Ba5V2BiO10 (Cm)

The starting structure is that of Sr5Ni2BiO10 (I4/mmm), with Ni replaced by V, and Sr replaced by Ba.

VASP relaxed the atoms and the lattice in PBE+U, with PBE PAW potentials (O, V_pv, Ba_sv_GW, Bi), a 520 eV cutoff, Gaussian smearing of 0.05 eV, U = 3.25 eV on V d and 4×4×4 k-points along the computed cell's own vectors. r2SCAN was run once at that geometry, with no U, from the same starting spins. The spins are collinear and spin–orbit coupling is left out, so no moment has an orbital part. An atom's moment is the part within a sphere round it, so the atoms' moments needn't add up to the cell's. In a test, such moments on V to Ni lay typically 0.2 to 0.4 μB from measured ordered moments. In a test, a search of spin orders like the one below ended with antiparallel spins for three in four known antiferromagnets, and with parallel ones for seven in eight ferromagnets.

Computing times, on virtual CPUs of a shared Intel Xeon server
Method | k-points | Work | Runs | Total CPU time
PBE+U (VASP) | 4×4×4 | 1 cell of 18 atoms, relaxed | 23 | 24 h
r2SCAN (VASP) | 4×4×4 | 1 cell of 18 atoms, fixed geometry | 1 | 2.7 h
A total includes any relaxation, mostly from another method's geometry, and further runs for band edges, spin states, other properties or references, whose cells and meshes can differ.

The PBE+U formation energy is against the pure elements, each relaxed by the same method but with no U on V. It includes the fitted corrections of Wang et al. (2021) that the Materials Project uses: −0.687 eV for each O and −1.700 eV for each V. In a test on known compounds, such values lay typically 0.05 eV per atom from measured enthalpies, and over 0.18 in one case of ten. It doesn't show whether the crystal is stable against other compounds.

The crystal is monoclinic (Cm). Its 18-atom cell in fractional coordinates:
a, b, c = 5.683, 5.683, 10.27 Å; α, β, γ = 106.11°, 73.62°, 90.63°
O 0.5222 0.0229 0.5028
O 0.9878 0.4891 0.5034
O 0.5091 0.5028 0.4992
O 0.0056 0.0062 0.4992
O 0.8693 0.1445 0.2773
O 0.1448 0.865 0.7223
O 0.3663 0.6471 0.2829
O 0.622 0.3836 0.7637
O 0.9084 0.5091 0.0007
O 0.5104 0.907 0.0007
V 0.2565 0.7543 0.4999
V 0.765 0.246 0.4831
Ba 0.0045 0.9956 0.9933
Ba 0.3587 0.1499 0.2953
Ba 0.8566 0.6519 0.2953
Ba 0.6543 0.8517 0.7013
Ba 0.1525 0.3535 0.7013
Bi 0.5331 0.5256 0.9946

Spin moments in μB, in the same order of atoms:
PBE+U: −0.04 −0.04 0.00 0.00 0.00 −0.01 0.00 0.00 0.00 0.00 1.83 1.05 0.00 0.00 0.00 0.00 0.00 0.00
r2SCAN: −0.04 −0.04 0.00 0.00 0.02 −0.01 0.00 0.00 0.00 0.00 1.70 1.12 0.00 0.00 0.00 0.00 0.00 0.00

Net spin moment of the 18-atom cell: PBE+U gives 3.00 μB, r2SCAN gives 3.00 μB
Formation energy: PBE+U gives −2.776 eV/atom
Volume: PBE+U gives 16.94 Å³ per atom

In PBE+U the state given has parallel spins, and a gap at the computed k-points. Its spins started with sizes of 3 μB on V. The crystal was first relaxed from a start with parallel spins, and one other pattern of signs was then tried at that geometry. The first state was taken further. The other had antiparallel spins that cancel, and lay 180 meV per atom of V above it. An order that wasn't tried may lie lower. While the symmetry was kept, the lowest of these states had partly filled d levels and no gap. So it was relaxed again with no symmetry, which lets the d orbitals fill otherwise. That lowered it by 79 meV per atom, and gave the structure and values here. The orders weren't compared again. Any distortions of under 0.02 Å were then averaged out. The crystal started in the space group I4/mmm and ended in Cm. That change may belong to this one state at 0 K, and need not be seen in a sample.